HfRhPtZn (I-4m2)

The starting structure is a calculated one from the Alexandria database (agm005181778).

We optimised the atoms and lattice with plane-wave r2SCAN, keeping the symmetry. For comparison we relaxed it with the hybrid HSE06.

Computing times, on virtual CPUs of a shared AMD EPYC server
Method | k-points | One run
r2SCAN | 12×12×12 | 89 s on 1 CPU
r2SCAN+SOC | 12×12×12 | 2.4 min on 1 CPU
HSE06 | 10×10×10 | 40 s on 8 CPUs
HISS+SOC | 10×10×10 | 4.4 min on 16 CPUs
One run is the wall time to compute the 4-atom cell from scratch, at fixed geometry with those k-points, plus any analysis of its bands, orbitals and charges, which differs between methods.

The plasma energy is the unscreened one, from the bands' slopes on the Fermi surface, which was sampled on a fine grid of its own, and not on the k-mesh. It is not the plasmon's energy, which is shifted by transitions between bands. Among metals that have been measured, Drude fits to optical data mostly come within 10% of such values for simple and noble metals. They are up to about 40% lower for transition metals and their compounds, and lower still for strongly correlated ones. The mean over directions is a root mean square, and can be far from the value in any one direction: here the values in the basal plane and along c differ by a factor of up to 2.8. Spin-orbit coupling can matter with Hf and Pt: in tests on metals with 5d elements, it lowered the plasma energy by 5% typically and 17% at most. The resistivity is only the part that phonons cause in a perfect, ordered crystal, by the Boltzmann equation with harmonic phonons and no thermal expansion. In tests, half of 74 compounds measured 1.1 to 2 times r2SCAN's value, or 1.2 to 2.1 times PBEsol's, in part from their defects. A quarter measured more, carbides often several times as much, and a few about a third less than was computed. Spin-orbit coupling is left out, and can matter with Hf or Pt: in tests with Ta, W, Re, Ir and Pt, leaving it out put the resistivity 4 to 36% low. The mean over directions is the inverse of the mean conductivity, and is near a polycrystal's value. HSE06 tends to make a metal's bands too wide and its moments too large, so a GGA is often nearer to measurement.

The crystal is tetragonal (I-4m2). Its primitive cell in JSON:
{"lattice_angstrom": [[-2.0734, 2.0734, 3.6157], [2.0734, -2.0734, 3.6157], [2.0734, 2.0734, -3.6157]], "species": ["Zn", "Rh", "Hf", "Pt"], "fractional": [[0.5, 0.5, 0.0], [0.25, 0.75, 0.5], [0.0, 0.0, 0.0], [0.75, 0.25, 0.5]]}

Formation energy (eV/atom): r2SCAN gives −0.943, HSE06 gives −1.057
Volume per atom (Å³): r2SCAN gives 15.54, HSE06 gives 15.59
Resistivity from phonons at 300 K (mean over directions), in μΩ cm: r2SCAN gives 8.9
Drude plasma energy (mean over directions), in eV: r2SCAN gives 5.36

It has no band gap in r2SCAN. It has none in HSE06 or HISS+SOC either.

At 0 K, r2SCAN finds no imaginary vibration in a supercell of 256 atoms.